Relaxed structures: WC

Superlattices of WC and NbC were built with (11-20) interfaces. Each has n planes of W and then n of Nb, and n was varied. Each stands free: its atoms and lattice relaxed, so the two kinds of layer share one in-plane lattice. The two pure crystals are given unstrained, in the same structure.

NbWC2 (Pmm2), 1 + 1 superlattice, relaxed in r2SCAN (VASP):
{"group": "Pmm2", "cell": {"a": 2.853, "b": 2.979, "c": 5.177}, "sites": [["C", "1c", 0.5, 0, 0.3431], ["C", "1d", 0.5, 0.5, 0.8226], ["Nb", "1a", 0, 0, 0.998], ["W", "1b", 0, 0.5, 0.503]]}

NbWC2 (Pmm2), 1 + 1 superlattice, relaxed in PBEsol (VASP):
{"group": "Pmm2", "cell": {"a": 2.843, "b": 2.956, "c": 5.139}, "sites": [["C", "1c", 0.5, 0, 0.3427], ["C", "1d", 0.5, 0.5, 0.8229], ["Nb", "1a", 0, 0, 0.9984], ["W", "1b", 0, 0.5, 0.5026]]}

NbWC2 (Pmc21), 2 + 2 superlattice, relaxed in r2SCAN (VASP):
{"group": "Pmc2_1", "cell": {"a": 2.851, "b": 5.986, "c": 5.155}, "sites": [["C", "2b", 0.5, 0.1191, 0.673], ["C", "2b", 0.5, 0.3661, 0.159], ["Nb", "2a", 0, 0.3727, 0.498], ["W", "2a", 0, 0.1214, 0.0033]]}

NbWC2 (Pmc21), 2 + 2 superlattice, relaxed in PBEsol (VASP):
{"group": "Pmc2_1", "cell": {"a": 2.842, "b": 5.94, "c": 5.118}, "sites": [["C", "2b", 0.5, 0.1192, 0.6725], ["C", "2b", 0.5, 0.3664, 0.1596], ["Nb", "2a", 0, 0.3732, 0.4984], ["W", "2a", 0, 0.122, 0.0028]]}

NbWC2 (Pmm2), 3 + 3 superlattice, relaxed in r2SCAN (VASP):
{"group": "Pmm2", "cell": {"a": 2.852, "b": 8.979, "c": 5.158}, "sites": [["C", "1c", 0.5, 0, 0.8372], ["C", "1d", 0.5, 0.5, 0.3291], ["C", "2h", 0.5, 0.1747, 0.3405], ["C", "2h", 0.5, 0.3396, 0.8274], ["Nb", "1a", 0, 0, 0.5063], ["Nb", "2g", 0, 0.1723, 0.0002], ["W", "1b", 0, 0.5, 0.996], ["W", "2g", 0, 0.3376, 0.4975]]}

NbWC2 (Pmm2), 3 + 3 superlattice, relaxed in PBEsol (VASP):
{"group": "Pmm2", "cell": {"a": 2.843, "b": 8.909, "c": 5.118}, "sites": [["C", "1c", 0.5, 0, 0.8359], ["C", "1d", 0.5, 0.5, 0.3298], ["C", "2h", 0.5, 0.1747, 0.3402], ["C", "2h", 0.5, 0.3393, 0.8281], ["Nb", "1a", 0, 0, 0.5041], ["Nb", "2g", 0, 0.1709, 0.0002], ["W", "1b", 0, 0.5, 0.9967], ["W", "2g", 0, 0.3371, 0.4983]]}

NbWC2 (Pmc21), 4 + 4 superlattice, relaxed in r2SCAN (VASP):
{"group": "Pmc2_1", "cell": {"a": 2.851, "b": 11.962, "c": 5.163}, "sites": [["C", "2b", 0.5, 0.061, 0.1714], ["C", "2b", 0.5, 0.1805, 0.6724], ["C", "2b", 0.5, 0.3045, 0.1601], ["C", "2b", 0.5, 0.4371, 0.6621], ["Nb", "2a", 0, 0.3065, 0.5004], ["Nb", "2a", 0, 0.4338, 0.9938], ["W", "2a", 0, 0.0603, 0.5042], ["W", "2a", 0, 0.1825, 0.0023]]}

NbWC2 (Pmc21), 4 + 4 superlattice, relaxed in PBEsol (VASP):
{"group": "Pmc2_1", "cell": {"a": 2.842, "b": 11.865, "c": 5.124}, "sites": [["C", "2b", 0.5, 0.0611, 0.1703], ["C", "2b", 0.5, 0.1808, 0.6714], ["C", "2b", 0.5, 0.3045, 0.1606], ["C", "2b", 0.5, 0.4368, 0.6637], ["Nb", "2a", 0, 0.3078, 0.5001], ["Nb", "2a", 0, 0.4347, 0.9965], ["W", "2a", 0, 0.0606, 0.5028], ["W", "2a", 0, 0.183, 0.0012]]}
